Computed properties of Sn2Hg2SeTe3 (Cmmm)

This crystal was derived from Sn2Ge2SeTe3 (Cmmm; itself made from GeTe by substitution) by replacing Ge by Hg.

We optimised the atoms and lattice with plane-wave r2SCAN in VASP, keeping the symmetry. For comparison we relaxed it with PBEsol (VASP) and the machine-learned potential PET-OMAD-S.

Computing times, on virtual CPUs of a shared AMD EPYC server
Method | k-points | One run
r2SCAN (VASP) | 6×6×9 | not given
r2SCAN (GPAW) | 6×6×9 | 6.1 min on 8 CPUs
PBEsol (VASP) | 6×6×9 | not given
HSE06 (VASP) | 3×3×5 | not given
PET-OMAD-S | n/a | under 1 s on 1 CPU
One run is the wall time to compute the 8-atom cell from scratch, at fixed geometry with those k-points, plus any analysis of its bands, orbitals and charges, which differs between methods.

A machine-learned potential finds that this structure, once disturbed, distorts and gains at least 23 meV per atom. The density of states is a broadened average over interpolated bands, and can be 20% or more from the value at the Fermi level itself.

The crystal is orthorhombic (Cmmm). Its primitive cell in extended XYZ format, in Å:
8
Lattice="4.2981 -6.246 0 4.2981 6.246 0 0 0 4.3056" pbc="T T T"
Hg 4.298 -3.129 2.153
Hg 4.298 3.129 2.153
Se 4.298 0 2.153
Sn 6.334 0 0
Sn 2.262 0 0
Te 2.149 3.123 0
Te 2.149 -3.123 0
Te 0 0 2.153

Property | r2SCAN | PBEsol | PET-OMAD-S
Formation energy (eV/atom) | −0.188 | −0.203 | −0.210
Volume per atom (Å³) | 28.90 | 27.77 | 27.68
Bulk modulus (GPa) | n/a | n/a | 49
Density of states at E_F (states/eV per atom) | 0.31 | 0.35 | n/a

It has no band gap in r2SCAN.

At 0 K, PET-OMAD-S finds no imaginary vibration in a supercell of 16 atoms.